CsNa2AsSe4 (I-42m)

This crystal was built from KNa2VSe4 (I-42m) by replacing K by Cs, then replacing V by As.

How was it computed?
The geometry is from PBEsol (VASP, 500 eV cutoff) under symmetry constraints. Values from the hybrid HSE06 (VASP) and the machine-learned potential PET-MAD-S 1.6+D3(BJ) follow a separate relaxation.

Computing times, on virtual CPUs of a shared Intel Xeon server
Method | k-points | One run
PBEsol (VASP) | 5×5×5 | not given
r2SCAN (GPAW) | 5×5×5 | 2.9 min on 2 CPUs
DD-PBE0 (VASP) | 3×3×3 | not given
HSE06 (VASP) | 3×3×3 | not given
PET-MAD-S 1.6+D3(BJ) | n/a | under 1 s on 1 CPU
One run is the wall time to compute the 8-atom cell from scratch, at fixed geometry with those k-points, plus any analysis of its bands, orbitals and charges, which differs between methods. One run of DD-PBE0 (VASP) leaves out the run for its permittivity. Semilocal runs correct the energies, forces and stresses of HSE06 (VASP) for a coarse k-mesh, and a single run's time leaves them out.

The HSE06 k-mesh is coarse, which can put its gap about 0.05 eV off.

What does the calculation predict?
Property | PBEsol | HSE06 | PET-MAD-S 1.6+D3(BJ)
Band gap (eV) | 1.19 | 2.44 | n/a
Formation energy (eV/atom) | −0.709 | −0.854 | −0.900
Volume per atom (Å³) | 31.39 | 32.70 | 31.15
Bulk modulus (GPa) | 19 | n/a | 22
Harmonic-mean electron mass (m_e) | n/a | 0.761 | n/a
Harmonic-mean hole mass (m_e) | n/a | 1.54 | n/a

In PBEsol the gap is direct; the valence edge is mainly Se p; the conduction edge is mainly Se p and As s. AK13 in the program VASP disagrees on the harmonic-mean electron mass, giving 1.444 m_e.

What is known of its stability?
At 0 K, PBEsol finds no imaginary vibration at the zone centre, though PET-MAD-S 1.6+D3(BJ) finds a vibration that is very soft or unstable.

Where are the atoms?
The crystal is tetragonal (I-42m). Its primitive cell in extended XYZ format, in Å:
8
Lattice="-3.7691 3.7691 4.4189 3.7691 -3.7691 4.4189 3.7691 3.7691 -4.4189" pbc="T T T"
Na 0 3.769 2.209
Na 3.769 0 2.209
Cs 0 0 0
As 0 0 4.419
Se 1.371 1.371 3.118
Se 1.371 -1.371 5.719
Se 2.398 2.398 -1.3
Se -1.371 1.371 5.719

As has 4 Se at 2.33 Å.